Relaxed structures: ReCrO4

A uniaxial stress strained ReCrO4 along [001]. Positive strain is tensile. Indices refer to the conventional cell of the ordered crystal (Immm). On the tetragonal axes of the simpler crystal in which Cr and Re aren't told apart, [001] is of the type <110>. The atoms and the rest of the lattice relaxed, so that the only stress is the imposed one.

ReCrO4 (Immm), +0.75% uniaxial strain along [001], spin-polarized, relaxed in PBE (VASP):
{"group": "Immm", "cell": {"a": 5.643, "b": 6.567, "c": 6.856}, "sites": [["Cr", "2c", 0, 0, 0.5], ["Cr", "2d", 0, 0.5, 0], ["O", "4i", 0, 0, 0.2233], ["O", "4j", 0, 0.5, 0.3096], ["O", "8n", 0.2423, 0.2956, 0], ["Re", "4e", 0.2254, 0, 0]]}

ReCrO4 (Immm), +1.5% uniaxial strain along [001], spin-polarized, relaxed in PBE (VASP):
{"group": "Immm", "cell": {"a": 5.629, "b": 6.569, "c": 6.907}, "sites": [["Cr", "2c", 0, 0, 0.5], ["Cr", "2d", 0, 0.5, 0], ["O", "4i", 0, 0, 0.223], ["O", "4j", 0, 0.5, 0.3102], ["O", "8n", 0.2423, 0.2955, 0], ["Re", "4e", 0.2251, 0, 0]]}

ReCrO4 (Immm), +2.25% uniaxial strain along [001], spin-polarized, relaxed in PBE (VASP):
{"group": "Immm", "cell": {"a": 5.616, "b": 6.571, "c": 6.958}, "sites": [["Cr", "2c", 0, 0, 0.5], ["Cr", "2d", 0, 0.5, 0], ["O", "4i", 0, 0, 0.2226], ["O", "4j", 0, 0.5, 0.311], ["O", "8n", 0.2423, 0.2953, 0], ["Re", "4e", 0.2249, 0, 0]]}

ReCrO4 (Immm), +2.25% uniaxial strain along [001], other dimensions held, spin-polarized, relaxed in PBE (VASP):
{"group": "Immm", "cell": {"a": 5.658, "b": 6.564, "c": 6.958}, "sites": [["Cr", "2a", 0, 0, 0], ["Cr", "2b", 0, 0.5, 0.5], ["O", "4i", 0, 0, 0.278], ["O", "4j", 0, 0.5, 0.1877], ["O", "8n", 0.242, 0.2958, 0.5], ["Re", "4f", 0.225, 0, 0.5]]}
